Relaxed structures: Na2In2S3

Biaxial strain was applied to Na2In2S3 in the (010) plane. Positive strain is tensile. Indices refer to the conventional cell of the ordered crystal (C2/m). The atoms and the rest of the lattice relaxed, so that the only stress is the imposed one.

Na2In2S3 (C2/m), -0.8% biaxial strain in the (010) plane, relaxed in PBE (VASP):
{"group": "C2/m", "cell": {"a": 6.885, "b": 12.062, "c": 8.789, "beta": 104.82}, "sites": [["In", "8j", 0.0548, 0.1674, 0.6622], ["Na", "2a", 0, 0, 0], ["Na", "2d", 0, 0.5, 0.5], ["Na", "4g", 0, 0.3382, 0], ["S", "4i", 0.2366, 0.5, 0.2197], ["S", "8j", 0.2385, 0.1668, 0.2134]]}

Na2In2S3 (C2/m), +0.8% biaxial strain in the (010) plane, relaxed in PBE (VASP):
{"group": "C2/m", "cell": {"a": 6.996, "b": 11.958, "c": 8.931, "beta": 104.82}, "sites": [["In", "8j", 0.0537, 0.1679, 0.6609], ["Na", "2a", 0, 0, 0], ["Na", "2d", 0, 0.5, 0.5], ["Na", "4g", 0, 0.3378, 0], ["S", "4i", 0.2407, 0.5, 0.2193], ["S", "8j", 0.2356, 0.1673, 0.2154]]}

Na2In2S3 (C2/m), +1.6% biaxial strain in the (010) plane, relaxed in PBE (VASP):
{"group": "C2/m", "cell": {"a": 7.052, "b": 11.912, "c": 9.002, "beta": 104.82}, "sites": [["In", "8j", 0.0533, 0.1682, 0.6602], ["Na", "2a", 0, 0, 0], ["Na", "2d", 0, 0.5, 0.5], ["Na", "4g", 0, 0.3376, 0], ["S", "4i", 0.2428, 0.5, 0.2191], ["S", "8j", 0.234, 0.1677, 0.2164]]}

Na2In2S3 (C2/m), +1.6% biaxial strain in the (010) plane, other dimensions held, relaxed in PBE (VASP):
{"group": "C2/m", "cell": {"a": 7.052, "b": 12.008, "c": 9.002, "beta": 104.82}, "sites": [["In", "8j", 0.0533, 0.1679, 0.6604], ["Na", "2a", 0, 0, 0], ["Na", "2d", 0, 0.5, 0.5], ["Na", "4g", 0, 0.3378, 0], ["S", "4i", 0.2447, 0.5, 0.2187], ["S", "8j", 0.2344, 0.1688, 0.2164]]}
